Relaxed structures: Zr2Ta3C5

One point defect at a time was put into Zr2Ta3C5: C vacancy (next to 6 Ta); Ta vacancy (site 1 of 2); Ta vacancy (site 2 of 2). The perfect cell has 50 atoms. Its lattice was held, and the atoms relaxed.

Zr2Ta3C5 (I4/mmm), relaxed in PBEsol (VASP):
{"group": "I4/mmm", "cell": {"a": 3.204, "c": 22.628}, "sites": [["C", "2b", 0, 0, 0.5], ["C", "4e", 0, 0, 0.0972], ["C", "4e", 0, 0, 0.3037], ["Ta", "2a", 0, 0, 0], ["Ta", "4e", 0, 0, 0.4014], ["Zr", "4e", 0, 0, 0.1986]]}

A neutral C vacancy (next to 6 Ta) in Zr2Ta3C5 (I4/mmm), 50-atom cell, relaxed in r2SCAN (VASP):
{"group": "I4/m", "cell": {"a": 7.216, "c": 22.769}, "sites": [["C", "4e", 0, 0, 0.1948], ["C", "4e", 0, 0, 0.4031], ["C", "8h", 0.1007, 0.2994, 0.5], ["C", "16i", 0.1, 0.2986, 0.0968], ["C", "16i", 0.1001, 0.2998, 0.3041], ["Ta", "2b", 0, 0, 0.5], ["Ta", "4e", 0, 0, 0.1018], ["Ta", "8h", 0.1137, 0.317, 0], ["Ta", "16i", 0.1074, 0.3048, 0.4017], ["Zr", "4e", 0, 0, 0.3019], ["Zr", "16i", 0.1013, 0.3013, 0.1984]]}

A neutral C vacancy (next to 6 Ta) in Zr2Ta3C5 (I4/mmm), 50-atom cell, relaxed in PBEsol (VASP):
{"group": "I4/m", "cell": {"a": 7.164, "c": 22.628}, "sites": [["C", "4e", 0, 0, 0.195], ["C", "4e", 0, 0, 0.4027], ["C", "8h", 0.1011, 0.3, 0.5], ["C", "16i", 0.0999, 0.2987, 0.097], ["C", "16i", 0.1, 0.2998, 0.3038], ["Ta", "2b", 0, 0, 0.5], ["Ta", "4e", 0, 0, 0.1017], ["Ta", "8h", 0.1117, 0.3159, 0], ["Ta", "16i", 0.1052, 0.3036, 0.4015], ["Zr", "4e", 0, 0, 0.3014], ["Zr", "16i", 0.1011, 0.3012, 0.1985]]}

A neutral Ta vacancy (site 1 of 2) in Zr2Ta3C5 (I4/mmm), 50-atom cell, relaxed in r2SCAN (VASP):
{"group": "I4", "cell": {"a": 7.216, "c": 22.769}, "sites": [["C", "2a", 0, 0, 0.0954], ["C", "2a", 0, 0, 0.3024], ["C", "2a", 0, 0, 0.4962], ["C", "2a", 0, 0, 0.7037], ["C", "2a", 0, 0, 0.8956], ["C", "8c", 0.0999, 0.2996, 0.3969], ["C", "8c", 0.1002, 0.3008, 0.9949], ["C", "8c", 0.1013, 0.2978, 0.8002], ["C", "8c", 0.1017, 0.3107, 0.2039], ["C", "8c", 0.1017, 0.3, 0.6041], ["Ta", "2a", 0, 0, 0.4017], ["Ta", "2a", 0, 0, 0.7981], ["Ta", "8c", 0.0926, 0.2904, 0.2973], ["Ta", "8c", 0.1044, 0.3029, 0.8976], ["Ta", "8c", 0.1172, 0.3029, 0.7026], ["Zr", "2a", 0, 0, 0.6041], ["Zr", "2a", 0, 0, 0.9975], ["Zr", "8c", 0.097, 0.2959, 0.1036], ["Zr", "8c", 0.1007, 0.301, 0.5]]}

A neutral Ta vacancy (site 1 of 2) in Zr2Ta3C5 (I4/mmm), 50-atom cell, relaxed in PBEsol (VASP):
{"group": "I4", "cell": {"a": 7.164, "c": 22.628}, "sites": [["C", "2a", 0, 0, 0.0963], ["C", "2a", 0, 0, 0.302], ["C", "2a", 0, 0, 0.4966], ["C", "2a", 0, 0, 0.7033], ["C", "2a", 0, 0, 0.8961], ["C", "8c", 0.0999, 0.2997, 0.3971], ["C", "8c", 0.1002, 0.3006, 0.9955], ["C", "8c", 0.1008, 0.2983, 0.8001], ["C", "8c", 0.1013, 0.3001, 0.604], ["C", "8c", 0.1016, 0.3097, 0.2037], ["Ta", "2a", 0, 0, 0.4012], ["Ta", "2a", 0, 0, 0.7986], ["Ta", "8c", 0.0943, 0.2925, 0.2977], ["Ta", "8c", 0.1025, 0.3023, 0.8979], ["Ta", "8c", 0.1147, 0.3018, 0.7021], ["Zr", "2a", 0, 0, 0.6033], ["Zr", "2a", 0, 0, 0.9977], ["Zr", "8c", 0.0973, 0.2965, 0.103], ["Zr", "8c", 0.1006, 0.3007, 0.4998]]}

A neutral Ta vacancy (site 2 of 2) in Zr2Ta3C5 (I4/mmm), 50-atom cell, relaxed in r2SCAN (VASP):
{"group": "I4/m", "cell": {"a": 7.216, "c": 22.769}, "sites": [["C", "2b", 0, 0, 0.5], ["C", "4e", 0, 0, 0.0984], ["C", "4e", 0, 0, 0.3043], ["C", "8h", 0.1004, 0.3112, 0], ["C", "16i", 0.0995, 0.2996, 0.1963], ["C", "16i", 0.1023, 0.2984, 0.4037], ["Ta", "4e", 0, 0, 0.4042], ["Ta", "8h", 0.1225, 0.3051, 0.5], ["Ta", "16i", 0.0933, 0.2924, 0.0962], ["Zr", "4e", 0, 0, 0.201], ["Zr", "16i", 0.1008, 0.3009, 0.3027]]}

A neutral Ta vacancy (site 2 of 2) in Zr2Ta3C5 (I4/mmm), 50-atom cell, relaxed in PBEsol (VASP):
{"group": "I4/m", "cell": {"a": 7.164, "c": 22.628}, "sites": [["C", "2b", 0, 0, 0.5], ["C", "4e", 0, 0, 0.098], ["C", "4e", 0, 0, 0.3041], ["C", "8h", 0.1004, 0.31, 0], ["C", "16i", 0.0996, 0.2995, 0.1964], ["C", "16i", 0.1017, 0.2988, 0.4034], ["Ta", "4e", 0, 0, 0.4031], ["Ta", "8h", 0.1179, 0.3031, 0.5], ["Ta", "16i", 0.0947, 0.2938, 0.0968], ["Zr", "4e", 0, 0, 0.2007], ["Zr", "16i", 0.1006, 0.3008, 0.3023]]}
